Relaxed structures: InGa3O6

In InGa3O6, one In atom in 4 was replaced by Si or Sc. All runs used one cell of 40 atoms, in which the atoms and the lattice relaxed.

Si substituting for In in InGa3O6 (R3), 1 in 4, relaxed in PBEsol (VASP):
{"group": "R3", "cell": {"a": 10.21, "c": 13.704}, "sites": [["Ga", "3a", 0, 0, 0.1433], ["Ga", "3a", 0, 0, 0.3562], ["Ga", "3a", 0, 0, 0.8606], ["Ga", "9b", 0.0036, 0.5054, 0.3551], ["Ga", "9b", 0.1654, 0.3405, 0.4726], ["Ga", "9b", 0.1724, 0.826, 0.1888], ["In", "9b", 0.1659, 0.3371, 0.9707], ["O", "9b", 0.0043, 0.1442, 0.747], ["O", "9b", 0.0046, 0.1787, 0.0841], ["O", "9b", 0.0052, 0.8472, 0.5961], ["O", "9b", 0.0122, 0.3662, 0.244], ["O", "9b", 0.0142, 0.677, 0.0899], ["O", "9b", 0.0223, 0.864, 0.2479], ["O", "9b", 0.1678, 0.4915, 0.0858], ["O", "9b", 0.1751, 0.6967, 0.58], ["Si", "3a", 0, 0, 0.6541]]}

Sc substituting for In in InGa3O6 (R3), 1 in 4, relaxed in PBEsol (VASP):
{"group": "R3", "cell": {"a": 10.246, "c": 13.689}, "sites": [["Ga", "3a", 0, 0, 0.1453], ["Ga", "3a", 0, 0, 0.3573], ["Ga", "3a", 0, 0, 0.8524], ["Ga", "9b", 0.0019, 0.5008, 0.3574], ["Ga", "9b", 0.1664, 0.3334, 0.4793], ["Ga", "9b", 0.167, 0.8319, 0.1862], ["In", "9b", 0, 0.5, 0.6369], ["O", "9b", 0.0016, 0.1547, 0.7523], ["O", "9b", 0.0026, 0.6575, 0.7538], ["O", "9b", 0.0086, 0.1792, 0.0868], ["O", "9b", 0.0135, 0.8232, 0.583], ["O", "9b", 0.0145, 0.3178, 0.5819], ["O", "9b", 0.0165, 0.8633, 0.2488], ["O", "9b", 0.1694, 0.4906, 0.0864], ["O", "9b", 0.1817, 0.1512, 0.9154], ["Sc", "3a", 0, 0, 0.6401]]}
